Relaxed structures: GaAl4PAs4

Films of GaAl4PAs4 with (100) faces were cut to different thicknesses. Each has the bulk's composition, and bare surfaces. Indices refer to the conventional cell of the ordered crystal (Imm2). The in-plane lattice was held at the bulk's, and all atoms relaxed.

GaAl4PAs4 (Imm2), relaxed in HSE06:
{"group": "Imm2", "cell": {"a": 3.99, "b": 19.942, "c": 5.636}, "sites": [["Al", "4d", 0, 0.2, 0.9974], ["Al", "4d", 0, 0.4033, 0.9965], ["As", "4d", 0, 0.0987, 0.7499], ["As", "4d", 0, 0.3014, 0.75], ["Ga", "2a", 0, 0, 0.0121], ["P", "2b", 0, 0.5, 0.7504]]}

The (100) surface of GaAl4PAs4 (Imm2), 4.0 Å film, relaxed in HSE06:
20
Lattice="5.6414 0 0 0 19.9389 0 0 0 14.9897" pbc="T T F"
As 4.008 7.963 6.206
As 4.008 11.976 6.206
As 4.007 3.951 6.278
As 4.007 15.988 6.278
P 4 0 6.48
Ga 3.016 9.969 7.148
Al 3.053 5.974 7.226
Al 3.053 13.965 7.226
Al 3.057 1.963 7.298
Al 3.057 17.976 7.298
Al 0.236 8.006 7.692
Al 0.236 11.933 7.692
Ga 0.195 0 7.842
Al 0.232 3.995 7.764
Al 0.232 15.944 7.764
P 1.179 9.969 8.51
As 1.186 6.018 8.712
As 1.186 13.921 8.712
As 1.187 2.007 8.783
As 1.187 17.932 8.783

The (100) surface of GaAl4PAs4 (Imm2), 4.0 Å film, relaxed in PBEsol:
20
Lattice="5.6212 0 0 0 19.9101 0 0 0 14.9897" pbc="T T F"
As 3.983 7.955 6.191
As 3.983 11.955 6.191
As 3.982 3.946 6.26
As 3.982 15.964 6.26
P 3.988 0 6.468
Al 3.051 5.967 7.247
Ga 3.01 9.955 7.159
Al 3.051 13.943 7.247
Al 3.055 1.961 7.317
Al 3.055 17.949 7.317
Al 0.24 3.988 7.743
Al 0.244 7.994 7.673
Al 0.244 11.916 7.673
Al 0.24 15.922 7.743
Ga 0.2 0 7.831
P 1.177 9.955 8.523
As 1.171 6.009 8.729
As 1.171 13.901 8.729
As 1.172 2 8.798
As 1.172 17.91 8.798

The (100) surface of GaAl4PAs4 (Imm2), 4.0 Å film, relaxed in r2SCAN:
20
Lattice="5.6301 0 0 0 19.9236 0 0 0 14.9897" pbc="T T F"
As 3.999 7.962 6.216
As 3.999 11.962 6.216
As 3.999 3.951 6.283
As 3.999 15.973 6.283
P 3.996 0 6.479
Al 3.046 5.972 7.222
Ga 3.009 9.962 7.151
Al 3.046 13.952 7.222
Al 3.051 1.962 7.29
Al 3.051 17.961 7.29
Al 0.236 8 7.7
Al 0.236 11.924 7.7
Ga 0.194 0 7.839
Al 0.23 3.99 7.768
Al 0.23 15.934 7.768
P 1.181 9.962 8.511
As 1.184 6.011 8.707
As 1.184 13.912 8.707
As 1.184 2 8.774
As 1.184 17.924 8.774

The (100) surface of GaAl4PAs4 (Imm2), 6.0 Å film, relaxed in HSE06:
30
Lattice="5.6414 0 0 0 19.9389 0 0 0 16.9791" pbc="T T F"
As 4.254 3.959 6.262
As 4.238 7.996 6.277
As 4.238 11.943 6.277
As 4.254 15.98 6.262
P 4.219 0 6.363
Al 3.054 1.944 6.868
Al 3.051 5.968 6.876
Ga 2.972 9.969 6.9
Al 3.051 13.97 6.876
Al 3.054 17.995 6.868
Ga 5.36 0 8.49
As 1.217 1.983 8.49
Al 5.39 3.981 8.49
As 1.208 5.993 8.49
Al 5.42 8.029 8.49
P 1.201 9.969 8.49
Al 5.42 11.91 8.49
As 1.208 13.946 8.49
Al 5.39 15.957 8.49
As 1.217 17.956 8.49
Al 3.054 1.944 10.112
Al 3.051 5.968 10.103
Ga 2.972 9.969 10.079
Al 3.051 13.97 10.103
Al 3.054 17.995 10.112
P 4.219 0 10.616
As 4.254 3.959 10.718
As 4.238 7.996 10.702
As 4.238 11.943 10.702
As 4.254 15.98 10.718

The (100) surface of GaAl4PAs4 (Imm2), 6.0 Å film, relaxed in PBEsol:
30
Lattice="5.6212 0 0 0 19.9101 0 0 0 16.9791" pbc="T T F"
As 4.248 3.954 6.248
As 4.248 15.956 6.248
As 4.231 7.993 6.266
As 4.231 11.917 6.266
P 4.223 0 6.353
Al 3.05 1.941 6.883
Al 3.049 5.963 6.895
Ga 2.969 9.955 6.918
Al 3.049 13.947 6.895
Al 3.05 17.97 6.883
Ga 5.318 0 8.489
As 1.197 1.977 8.49
Al 5.344 3.975 8.49
As 1.187 5.985 8.49
Al 5.381 8.023 8.49
P 1.193 9.955 8.49
Al 5.381 11.887 8.49
As 1.187 13.925 8.49
Al 5.344 15.935 8.49
As 1.197 17.933 8.49
Al 3.05 1.94 10.096
Al 3.049 5.963 10.085
Ga 2.969 9.955 10.062
Al 3.049 13.947 10.085
Al 3.05 17.97 10.096
P 4.223 0 10.626
As 4.248 3.954 10.731
As 4.231 7.993 10.713
As 4.231 11.917 10.713
As 4.248 15.956 10.731

The (100) surface of GaAl4PAs4 (Imm2), 6.0 Å film, relaxed in r2SCAN:
30
Lattice="5.6301 0 0 0 19.9236 0 0 0 16.9791" pbc="T T F"
As 4.242 3.958 6.264
As 4.227 7.994 6.279
As 4.227 11.929 6.279
As 4.242 15.965 6.264
P 4.215 0 6.365
Al 3.047 1.943 6.86
Al 3.042 5.968 6.869
Ga 2.969 9.962 6.901
Al 3.042 13.956 6.869
Al 3.047 17.98 6.86
Ga 5.352 0 8.49
As 1.219 1.979 8.49
Al 5.382 3.977 8.49
As 1.207 5.988 8.49
Al 5.411 8.022 8.49
P 1.203 9.962 8.49
Al 5.411 11.901 8.49
As 1.207 13.936 8.49
Al 5.382 15.946 8.49
As 1.219 17.944 8.49
Al 3.047 1.943 10.119
Al 3.042 5.968 10.11
Ga 2.969 9.962 10.078
Al 3.042 13.956 10.11
Al 3.047 17.98 10.119
P 4.215 0 10.614
As 4.242 3.958 10.715
As 4.227 7.994 10.7
As 4.227 11.929 10.7
As 4.242 15.965 10.715

The (100) surface of GaAl4PAs4 (Imm2), 8.0 Å film, relaxed in HSE06:
40
Lattice="5.6414 0 0 0 19.9389 0 0 0 18.9684" pbc="T T F"
As 4.254 3.949 6.24
As 4.235 7.996 6.234
As 4.235 11.943 6.234
As 4.254 15.99 6.24
P 4.233 0 6.396
Al 3.114 1.945 6.992
Al 3.123 5.966 6.973
Ga 3.036 9.969 6.988
Al 3.123 13.973 6.973
Al 3.114 17.994 6.992
Al 5.516 8.028 8.336
Al 5.516 11.91 8.336
Ga 5.445 0 8.43
Al 5.491 3.984 8.362
Al 5.491 15.955 8.362
As 1.272 5.997 8.529
P 1.261 9.969 8.517
As 1.272 13.942 8.529
As 1.277 1.981 8.566
As 1.277 17.958 8.566
As 4.093 3.973 10.439
As 4.098 7.988 10.402
As 4.098 11.951 10.402
As 4.093 15.966 10.439
P 4.082 0 10.451
Ga 2.625 9.969 10.539
Al 2.695 1.941 10.633
Al 2.671 5.986 10.607
Al 2.671 13.953 10.607
Al 2.695 17.998 10.633
Ga 0.215 0 11.981
Al 0.303 4.003 11.995
Al 0.293 8.025 11.976
Al 0.293 11.914 11.976
Al 0.303 15.935 11.995
P 1.412 9.969 12.573
As 1.414 1.974 12.734
As 1.433 6.02 12.729
As 1.433 13.919 12.729
As 1.414 17.965 12.734

The (100) surface of GaAl4PAs4 (Imm2), 8.0 Å film, relaxed in PBEsol:
40
Lattice="5.6212 0 0 0 19.9101 0 0 0 18.9684" pbc="T T F"
As 4.245 3.944 6.225
As 4.222 7.991 6.224
As 4.222 11.919 6.224
As 4.245 15.966 6.225
P 4.237 0 6.391
Al 3.115 1.942 7.016
Al 3.126 5.959 7.001
Ga 3.033 9.955 7.009
Al 3.126 13.951 7.001
Al 3.115 17.968 7.016
Al 5.486 8.022 8.334
Al 5.486 11.888 8.334
Ga 5.418 0 8.434
Al 5.458 3.976 8.358
Al 5.458 15.934 8.358
As 1.255 5.989 8.537
P 1.255 9.955 8.525
As 1.255 13.921 8.537
As 1.263 1.976 8.573
As 1.263 17.934 8.573
P 4.066 0 10.443
As 4.066 3.966 10.432
As 4.073 7.979 10.396
As 4.073 11.931 10.396
As 4.066 15.944 10.432
Ga 2.607 9.955 10.535
Al 2.675 1.933 10.635
Al 2.648 5.979 10.61
Al 2.648 13.932 10.61
Al 2.675 17.977 10.635
Ga 0.223 0 11.959
Al 0.316 3.996 11.968
Al 0.305 8.013 11.953
Al 0.305 11.897 11.953
Al 0.316 15.914 11.968
P 1.427 9.955 12.578
As 1.412 1.964 12.744
As 1.435 6.011 12.743
As 1.435 13.9 12.743
As 1.412 17.947 12.744

The (100) surface of GaAl4PAs4 (Imm2), 8.0 Å film, relaxed in r2SCAN:
40
Lattice="5.6301 0 0 0 19.9236 0 0 0 18.9684" pbc="T T F"
As 4.244 3.949 6.244
As 4.226 7.995 6.242
As 4.226 11.929 6.242
As 4.244 15.974 6.244
P 4.232 0 6.397
Al 3.104 1.943 6.977
Al 3.11 5.965 6.959
Ga 3.029 9.962 6.987
Al 3.11 13.959 6.959
Al 3.104 17.98 6.977
Al 5.506 8.021 8.342
Al 5.506 11.902 8.342
Ga 5.438 0 8.431
Al 5.481 3.98 8.363
Al 5.481 15.944 8.363
As 1.272 5.992 8.524
P 1.262 9.962 8.518
As 1.272 13.932 8.524
As 1.276 1.978 8.557
As 1.276 17.945 8.557
As 4.087 3.97 10.445
As 4.092 7.984 10.412
As 4.092 11.94 10.412
As 4.087 15.953 10.445
P 4.077 0 10.451
Ga 2.623 9.962 10.537
Al 2.69 1.94 10.626
Al 2.666 5.982 10.605
Al 2.666 13.941 10.605
Al 2.69 17.983 10.626
Ga 0.214 0 11.982
Al 0.295 3.997 12.01
Al 0.289 8.018 11.991
Al 0.289 11.905 11.991
Al 0.295 15.926 12.01
P 1.417 9.962 12.571
As 1.411 1.967 12.727
As 1.429 6.012 12.725
As 1.429 13.911 12.725
As 1.411 17.956 12.727
